Relaxed structures: TaCr2B4

In TaCr2B4, every Ta atom was replaced by Ti, Zr or Nb. Each began in the structure of TaCr2B4, and the atoms and the lattice relaxed within its symmetry.

TiCr2B4 (Immm), relaxed in PBEsol (VASP):
{"group": "Immm", "cell": {"a": 2.961, "b": 3.003, "c": 12.96}, "sites": [["B", "4i", 0, 0, 0.4314], ["B", "4j", 0, 0.5, 0.1409], ["Cr", "4j", 0, 0.5, 0.3115], ["Ti", "2a", 0, 0, 0]]}

ZrCr2B4 (Immm), relaxed in PBEsol (VASP):
{"group": "Immm", "cell": {"a": 3.034, "b": 3.17, "c": 13.205}, "sites": [["B", "4i", 0, 0, 0.4237], ["B", "4j", 0, 0.5, 0.146], ["Cr", "4j", 0, 0.5, 0.3106], ["Zr", "2a", 0, 0, 0]]}

NbCr2B4 (Immm), relaxed in PBEsol (VASP):
{"group": "Immm", "cell": {"a": 2.998, "b": 3.072, "c": 13.104}, "sites": [["B", "4i", 0, 0, 0.4283], ["B", "4j", 0, 0.5, 0.1448], ["Cr", "4j", 0, 0.5, 0.3124], ["Nb", "2a", 0, 0, 0]]}

ZrCr2B4 (Immm), held on the lattice of TaCr2B4, relaxed in r2SCAN (VASP):
{"group": "Immm", "cell": {"a": 3.006, "b": 3.094, "c": 13.119}, "sites": [["B", "4i", 0, 0, 0.4231], ["B", "4j", 0, 0.5, 0.1456], ["Cr", "4j", 0, 0.5, 0.3098], ["Zr", "2a", 0, 0, 0]]}

ZrCr2B4 (Immm), held on the lattice of TaCr2B4, relaxed in PBEsol (VASP):
{"group": "Immm", "cell": {"a": 2.998, "b": 3.08, "c": 13.074}, "sites": [["B", "4i", 0, 0, 0.4237], ["B", "4j", 0, 0.5, 0.1459], ["Cr", "4j", 0, 0.5, 0.31], ["Zr", "2a", 0, 0, 0]]}
